Computed properties of Pb2NiN2 (Fmmm)

Pb2NiN2 was modelled from Ca2NiN2 (I4/mmm) by replacing Ca by Pb.

How was it computed?
Our DFT code relaxed the cell in r2SCAN, with our DFT code's soft PAW datasets, plane waves to 500 eV, Gaussian smearing of 0.1 eV. That geometry also served for PBEsol+SOC (VASP). A copy was also relaxed with PBEsol (our DFT code) and the machine-learned potential SevenNet-l3i5.

Computing times, on virtual CPUs of a shared AMD EPYC server
Method | k-points | One run
r2SCAN (our DFT code) | 7×7×7 | 2.1 min on 1 CPU
PBEsol (our DFT code) | 7×7×7 | 90 s on 1 CPU
PBEsol+SOC (VASP) | 7×7×7 | not given
r2SCAN+rVV10 (our DFT code) | 7×7×7 | 46 s on 2 CPUs
HSE06 (our DFT code) | 7×7×7 | 90 s on 16 CPUs
SevenNet-l3i5 | n/a | under 1 s on 1 CPU
PBEsol+DMFT (w2dynamics) | 10×10×10 | not given
One run is the wall time to compute the 10-atom cell from scratch, at fixed geometry with those k-points, plus any analysis of its bands, orbitals and charges, which differs between methods. DMFT's k-points and times are for primitive cells, which can have fewer atoms, and one run covers its bands and all the iterations of its loop.

To within 0.02 Å, the relaxed crystal has the higher symmetry I4/mmm. A machine-learned potential finds that this structure, once disturbed, distorts and gains at least 47 meV per atom. In a test of crystals so near a higher symmetry, about one in twenty had stopped over 1 meV per atom short of its minimum. r2SCAN tends to overstate a metal's moments. The density of states is a broadened average over interpolated bands, and can be 20% or more from the value at the Fermi level itself. The spins were started antiparallel, and another order may lie lower.

Where are the atoms?
The crystal is orthorhombic (Fmmm). Its 10-atom cell in extended XYZ format, in Å:
10
Lattice="3.9393 3.9393 0 -3.9399 3.9399 0 -1.9699 1.9699 5.7629" pbc="T T T"
N 0 3.94 1.755
N -1.97 5.91 4.008
N -3.94 3.94 1.755
N -1.97 1.97 4.008
Pb 0 3.94 4.083
Pb -1.97 5.91 1.68
Pb -3.94 3.94 4.083
Pb -1.97 1.97 1.68
Ni 0 0 0
Ni 0 3.94 0

What does the calculation predict?
Property | r2SCAN | PBEsol | PBEsol+SOC | SevenNet-l3i5
Formation energy (eV/atom) | 0.581 | 0.603 | n/a | 0.561
Volume per atom (Å³) | 17.89 | 16.82 | n/a | 18.39
Density of states within 0.4 eV of E_F (states/eV per atom) | 0.30 | 0.71 | 0.70 | n/a

It has no band gap in r2SCAN, and the states at the Fermi level are mainly N p and Ni d. Dynamical mean-field theory (PBEsol+DMFT in w2dynamics; U = 8.9 eV and J = 0.93 eV on Ni d; a static U of 6 eV on N p) describes the paramagnet at 600 K. Such results depend on U and J, and some true Mott insulators stay metals. The paramagnet is a Fermi liquid. It has a mass enhancement of 1.4 and no large unscreened d moment.

What is known of its stability?
At 0 K, r2SCAN finds it unstable, with imaginary vibration at the zone centre (down to 254i cm⁻¹). In r2SCAN it is unstable against its elements.